Relaxed structures: Zn8S5SeTe2

One point defect at a time was put into Zn8S5SeTe2: Se-on-S antisite (site 2 of 5); Zn vacancy (site 3 of 8). The perfect cell has 48 atoms. Its lattice was held, and the atoms relaxed.

Zn8S5SeTe2 (P3m1), relaxed in PBEsol:
{"group": "P3m1", "cell": {"a": 3.938, "c": 25.798}, "sites": [["S", "1a", 0, 0, 0.0976], ["S", "1a", 0, 0, 0.4754], ["S", "1a", 0, 0, 0.8368], ["S", "1b", "1/3", "2/3", 0.2146], ["S", "1c", "2/3", "1/3", 0.7193], ["Se", "1b", "1/3", "2/3", 0.5966], ["Te", "1c", "2/3", "1/3", 0.343], ["Te", "1c", "2/3", "1/3", 0.9652], ["Zn", "1a", 0, 0, 0.0086], ["Zn", "1a", 0, 0, 0.3863], ["Zn", "1a", 0, 0, 0.7464], ["Zn", "1b", "1/3", "2/3", 0.1243], ["Zn", "1b", "1/3", "2/3", 0.5019], ["Zn", "1c", "2/3", "1/3", 0.2415], ["Zn", "1c", "2/3", "1/3", 0.6294], ["Zn", "1c", "2/3", "1/3", 0.8637]]}

A neutral Se-on-S antisite (site 2 of 5) in Zn8S5SeTe2 (P3m1), 48-atom cell, relaxed in PBEsol:
{"group": "P31m", "cell": {"a": 6.82, "c": 25.798}, "sites": [["S", "2b", "1/3", "2/3", 0.2142], ["S", "3c", 0, 0.333, 0.4762], ["S", "3c", 0, 0.3334, 0.8364], ["S", "3c", 0, 0.3349, 0.0965], ["S", "3c", 0, 0.6666, 0.7193], ["Se", "1a", 0, 0, 0.2152], ["Se", "1a", 0, 0, 0.5971], ["Se", "2b", "1/3", "2/3", 0.5969], ["Te", "3c", 0, 0.6659, 0.3441], ["Te", "3c", 0, 0.6675, 0.9645], ["Zn", "1a", 0, 0, 0.1212], ["Zn", "1a", 0, 0, 0.5026], ["Zn", "2b", "1/3", "2/3", 0.1237], ["Zn", "2b", "1/3", "2/3", 0.5023], ["Zn", "3c", 0, 0.3333, 0.3872], ["Zn", "3c", 0, 0.3333, 0.7462], ["Zn", "3c", 0, 0.3346, 0.0076], ["Zn", "3c", 0, 0.6543, 0.243], ["Zn", "3c", 0, 0.6665, 0.6296], ["Zn", "3c", 0, 0.6667, 0.8631]]}

A neutral Zn vacancy (site 3 of 8) in Zn8S5SeTe2 (P3m1), 48-atom cell, spin-polarized, relaxed in PBEsol:
{"group": "P31m", "cell": {"a": 6.82, "c": 25.798}, "sites": [["S", "1a", 0, 0, 0.7187], ["S", "2b", "1/3", "2/3", 0.7179], ["S", "3c", 0, 0.3334, 0.215], ["S", "3c", 0, 0.6635, 0.8353], ["S", "3c", 0, 0.6665, 0.4775], ["S", "3c", 0, 0.667, 0.0979], ["Se", "3c", 0, 0.31, 0.6001], ["Te", "1a", 0, 0, 0.344], ["Te", "1a", 0, 0, 0.9618], ["Te", "2b", "1/3", "2/3", 0.3438], ["Te", "2b", "1/3", "2/3", 0.964], ["Zn", "1a", 0, 0, 0.2422], ["Zn", "1a", 0, 0, 0.8537], ["Zn", "2b", "1/3", "2/3", 0.2421], ["Zn", "2b", "1/3", "2/3", 0.6263], ["Zn", "2b", "1/3", "2/3", 0.8586], ["Zn", "3c", 0, 0.3334, 0.1247], ["Zn", "3c", 0, 0.3347, 0.5078], ["Zn", "3c", 0, 0.6663, 0.3904], ["Zn", "3c", 0, 0.6697, 0.0088], ["Zn", "3c", 0, 0.6736, 0.7414]]}
